Relaxed structures: Ga2AlP2Sb

In Ga2AlP2Sb, every Ga atom was replaced by B or In. Each began in the structure of Ga2AlP2Sb, and the atoms and the lattice relaxed within its symmetry.

Ga2AlP2Sb (P3m1), relaxed in LDA (Quantum ESPRESSO):
{"group": "P3m1", "cell": {"a": 3.976, "c": 9.752}, "sites": [["Al", "1a", 0, 0, 0.6675], ["Ga", "1b", "1/3", "2/3", 0.9788], ["Ga", "1c", "2/3", "1/3", 0.3527], ["P", "1a", 0, 0, 0.4261], ["P", "1b", "1/3", "2/3", 0.7396], ["Sb", "1c", "2/3", "1/3", 0.0854]]}

B2AlP2Sb (P3m1), relaxed in PBEsol (VASP):
{"group": "P3m1", "cell": {"a": 3.587, "c": 8.959}, "sites": [["Al", "1a", 0, 0, 0.6664], ["B", "1b", "1/3", "2/3", 0.9916], ["B", "1c", "2/3", "1/3", 0.3362], ["P", "1a", 0, 0, 0.4012], ["P", "1b", "1/3", "2/3", 0.7733], ["Sb", "1c", "2/3", "1/3", 0.0814]]}

B2AlP2Sb (P3m1), relaxed in LDA (Quantum ESPRESSO):
{"group": "P3m1", "cell": {"a": 3.56, "c": 8.892}, "sites": [["Al", "1a", 0, 0, 0.6662], ["B", "1b", "1/3", "2/3", 0.992], ["B", "1c", "2/3", "1/3", 0.3359], ["P", "1a", 0, 0, 0.401], ["P", "1b", "1/3", "2/3", 0.7734], ["Sb", "1c", "2/3", "1/3", 0.0815]]}

In2AlP2Sb (P3m1), relaxed in PBEsol (VASP):
{"group": "P3m1", "cell": {"a": 4.197, "c": 10.377}, "sites": [["Al", "1a", 0, 0, 0.6661], ["In", "1b", "1/3", "2/3", 0.9715], ["In", "1c", "2/3", "1/3", 0.3585], ["P", "1a", 0, 0, 0.4385], ["P", "1b", "1/3", "2/3", 0.7265], ["Sb", "1c", "2/3", "1/3", 0.089]]}

In2AlP2Sb (P3m1), held on the lattice of Ga2AlP2Sb, relaxed in PBEsol (VASP):
{"group": "P3m1", "cell": {"a": 4.012, "c": 9.842}, "sites": [["Al", "1a", 0, 0, 0.6709], ["In", "1b", "1/3", "2/3", 0.9662], ["In", "1c", "2/3", "1/3", 0.3621], ["P", "1a", 0, 0, 0.4397], ["P", "1b", "1/3", "2/3", 0.7193], ["Sb", "1c", "2/3", "1/3", 0.0918]]}
